Relaxed structures: LaPdSn

Films of LaPdSn with (10-10) faces were cut to different thicknesses. Each has the bulk's composition, and bare surfaces. The in-plane lattice was held at the bulk's, and all atoms relaxed.

LaPdSn (P-62m), relaxed in r2SCAN:
{"group": "P-62m", "cell": {"a": 7.696, "c": 4.218}, "sites": [["La", "3f", 0, 0.5841, 0], ["Pd", "1a", 0, 0, 0], ["Pd", "2d", "1/3", "2/3", 0.5], ["Sn", "3g", 0, 0.2461, 0.5]]}

LaPdSn (P-62m), relaxed in r2SCAN+SOC:
{"group": "P-62m", "cell": {"a": 7.696, "c": 4.215}, "sites": [["La", "3f", 0, 0.5843, 0], ["Pd", "1a", 0, 0, 0], ["Pd", "2d", "1/3", "2/3", 0.5], ["Sn", "3g", 0, 0.2462, 0.5]]}

The (10-10) surface of LaPdSn (P-62m), 6.6 Å film, relaxed in r2SCAN:
9
Lattice="7.6962 0 0 0 4.2177 0 0 0 18.4741" pbc="T T F"
La 2.272 0 6.627
Pd 0.03 2.109 7.307
Sn 4.795 2.109 7.414
Pd 3.829 0 9.237
La 6.885 0 9.237
Sn 2.03 2.109 9.237
Sn 4.795 2.109 11.06
Pd 0.03 2.109 11.167
La 2.272 0 11.847

The (10-10) surface of LaPdSn (P-62m), 6.6 Å film, relaxed in PBEsol:
9
Lattice="7.5886 0 0 0 4.1826 0 0 0 18.4741" pbc="T T F"
La 2.206 0 6.655
Pd 0.029 2.091 7.309
Sn 4.738 2.091 7.474
Pd 3.783 0 9.237
La 6.838 0 9.237
Sn 1.993 2.091 9.237
Sn 4.738 2.091 11.001
Pd 0.029 2.091 11.165
La 2.206 0 11.819

The (10-10) surface of LaPdSn (P-62m), 6.6 Å film, relaxed in r2SCAN+SOC:
9
Lattice="7.6959 0 0 0 4.2154 0 0 0 18.4741" pbc="T T F"
La 2.272 0 6.627
Pd 0.029 2.108 7.307
Sn 4.796 2.108 7.412
Pd 3.829 0 9.237
La 6.884 0 9.237
Sn 2.029 2.108 9.237
Sn 4.796 2.108 11.062
Pd 0.029 2.108 11.167
La 2.272 0 11.847

The (10-10) surface of LaPdSn (P-62m), 13.1 Å film, relaxed in r2SCAN:
18
Lattice="7.6962 0 0 0 4.2177 0 0 0 25.0464" pbc="T T F"
La 2.272 0 6.605
Pd 0.064 2.109 7.201
Sn 4.79 2.109 7.426
La 6.977 0 9.127
Pd 3.837 0 9.245
Sn 1.973 2.109 9.248
Sn 4.798 2.109 10.835
Pd 7.687 2.109 11.386
La 2.235 0 11.977
La 6.083 0 13.069
Pd 3.839 2.109 13.66
Sn 0.95 2.109 14.211
Pd 7.685 0 15.801
Sn 5.822 2.109 15.799
La 3.129 0 15.919
Sn 0.942 2.109 17.621
Pd 3.912 2.109 17.846
La 6.12 0 18.441

The (10-10) surface of LaPdSn (P-62m), 13.1 Å film, relaxed in PBEsol:
18
Lattice="7.5886 0 0 0 4.1826 0 0 0 25.0464" pbc="T T F"
La 2.21 0 6.674
Pd 0.056 2.091 7.27
Sn 4.726 2.091 7.483
La 6.895 0 9.184
Pd 3.79 0 9.286
Sn 1.943 2.091 9.297
Sn 4.74 2.091 10.86
Pd 7.583 2.091 11.41
La 2.207 0 11.99
La 6.001 0 13.057
Pd 3.789 2.091 13.636
Sn 0.946 2.091 14.186
Sn 5.737 2.091 15.749
Pd 7.584 0 15.76
La 3.101 0 15.863
Sn 0.932 2.091 17.563
Pd 3.85 2.091 17.777
La 6.004 0 18.372

The (10-10) surface of LaPdSn (P-62m), 13.1 Å film, relaxed in r2SCAN+SOC:
18
Lattice="7.6959 0 0 0 4.2154 0 0 0 25.0464" pbc="T T F"
La 2.272 0 6.606
Pd 0.064 2.108 7.2
Sn 4.791 2.108 7.425
La 6.975 0 9.127
Pd 3.836 0 9.246
Sn 1.972 2.108 9.248
Sn 4.798 2.108 10.836
Pd 7.687 2.108 11.386
La 2.236 0 11.976
La 6.083 0 13.07
Pd 3.839 2.108 13.66
Sn 0.95 2.108 14.21
Pd 7.684 0 15.8
Sn 5.82 2.108 15.799
La 3.127 0 15.919
Sn 0.943 2.108 17.622
Pd 3.912 2.108 17.847
La 6.12 0 18.441

The (10-10) surface of LaPdSn (P-62m), 19.7 Å film, relaxed in r2SCAN:
27
Lattice="7.6962 0 0 0 4.2177 0 0 0 31.6188" pbc="T T F"
La 2.274 0 6.558
Pd 0.061 2.109 7.153
Sn 4.79 2.109 7.378
La 6.976 0 9.079
Pd 3.838 0 9.202
Sn 1.978 2.109 9.199
Sn 4.802 2.109 10.796
Pd 7.691 2.109 11.344
La 2.241 0 11.925
La 6.091 0 13.032
Pd 3.841 2.109 13.591
Sn 0.941 2.109 14.172
Pd 0.004 0 15.809
La 3.201 0 15.809
Sn 5.799 2.109 15.809
Sn 0.941 2.109 17.447
Pd 3.841 2.109 18.028
La 6.091 0 18.587
La 2.241 0 19.694
Pd 7.691 2.109 20.275
Sn 4.802 2.109 20.823
Pd 3.838 0 22.417
Sn 1.978 2.109 22.42
La 6.976 0 22.539
Sn 4.79 2.109 24.241
Pd 0.061 2.109 24.465
La 2.274 0 25.06

The (10-10) surface of LaPdSn (P-62m), 19.7 Å film, relaxed in PBEsol:
27
Lattice="7.5886 0 0 0 4.1826 0 0 0 31.6188" pbc="T T F"
La 2.21 0 6.673
Pd 0.052 2.091 7.268
Sn 4.724 2.091 7.483
La 6.893 0 9.182
Pd 3.789 0 9.289
Sn 1.944 2.091 9.296
Sn 4.742 2.091 10.867
Pd 7.587 2.091 11.418
La 2.213 0 11.983
La 6.004 0 13.065
Pd 3.791 2.091 13.624
Sn 0.935 2.091 14.185
Pd 0.006 0 15.809
La 3.163 0 15.809
Sn 5.712 2.091 15.809
Sn 0.935 2.091 17.433
Pd 3.791 2.091 17.994
La 6.004 0 18.553
La 2.213 0 19.636
Pd 7.587 2.091 20.201
Sn 4.742 2.091 20.751
Pd 3.789 0 22.33
Sn 1.944 2.091 22.323
La 6.893 0 22.437
Sn 4.724 2.091 24.135
Pd 0.052 2.091 24.351
La 2.21 0 24.946

The (10-10) surface of LaPdSn (P-62m), 19.7 Å film, relaxed in r2SCAN+SOC:
27
Lattice="7.6959 0 0 0 4.2154 0 0 0 31.6188" pbc="T T F"
La 2.275 0 6.559
Pd 0.061 2.108 7.153
Sn 4.791 2.108 7.378
La 6.975 0 9.08
Pd 3.838 0 9.203
Sn 1.977 2.108 9.2
Sn 4.802 2.108 10.797
Pd 7.691 2.108 11.344
La 2.241 0 11.924
La 6.091 0 13.033
Pd 3.84 2.108 13.591
Sn 0.942 2.108 14.172
Pd 0.004 0 15.809
La 3.2 0 15.809
Sn 5.798 2.108 15.809
Sn 0.942 2.108 17.447
Pd 3.84 2.108 18.027
La 6.091 0 18.586
La 2.241 0 19.695
Pd 7.691 2.108 20.274
Sn 4.802 2.108 20.822
Pd 3.838 0 22.416
Sn 1.977 2.108 22.419
La 6.975 0 22.539
Sn 4.791 2.108 24.241
Pd 0.061 2.108 24.466
La 2.275 0 25.059
